V6SiAs (Pm-3)

The starting structure is that of V3Si (Pm-3n), with 1/2 of the Si replaced by As in one ordered arrangement.

Method
Structure relaxed by r2SCAN in the program VASP. Also run on that structure: PBEsol (GPAW). Relaxed separately: PBE (Quantum ESPRESSO) and the machine-learned potential PET-OMAD-S.

Computing times, on virtual CPUs of a shared server
Method | k-points | One run
r2SCAN (VASP) | 8×8×8 | not given
r2SCAN (GPAW) | 8×8×8 | 1.9 min on 4 CPUs
PBE (Quantum ESPRESSO) | 8×8×8 | not given
PBEsol (GPAW) | 8×8×8 | 2.4 min on 2 CPUs
SCAN (VASP) | 8×8×8 | not given
PET-OMAD-S | n/a | under 1 s on 1 CPU
One run is the wall time to compute the 8-atom cell from scratch, at fixed geometry with those k-points, plus any analysis of its bands, orbitals and charges, which differs between methods.

The density of states is a broadened average over interpolated bands, and can be 20% or more from the value at the Fermi level itself. The k-mesh alone can make changes of about 3% in the density of states, so its trend here is hardly resolved.

Structure
The crystal is cubic (Pm-3). Its primitive cell in POSCAR format:
V6SiAs
1.0
0 3.3222 -3.3222
0 3.3222 3.3222
4.6984 0 0
Si V As
1 6 1
Direct
0 0 0
0.2453 0 0.5
0.7547 0 0.5
0 0.5 0.2453
0 0.5 0.7547
0.5 0.7547 0
0.5 0.2453 0
0.5 0.5 0.5

Properties
Formation energy (eV/atom): r2SCAN gives −0.523, PBE gives −0.464, PET-OMAD-S gives −0.515
Volume per atom (Å³): r2SCAN gives 12.96, PBE gives 13.13, PET-OMAD-S gives 12.65
Bulk modulus (GPa): PET-OMAD-S gives 186
Density of states at E_F (states/eV per atom): r2SCAN gives 0.96, PBE gives 1.06, PBEsol gives 1.07
Highest phonon at Γ (cm⁻¹): PBE gives 335, PET-OMAD-S gives 355

It has no band gap in r2SCAN, and the states at the Fermi level are mainly V d.

Stability
At 0 K, PBE finds no imaginary vibration at the zone centre.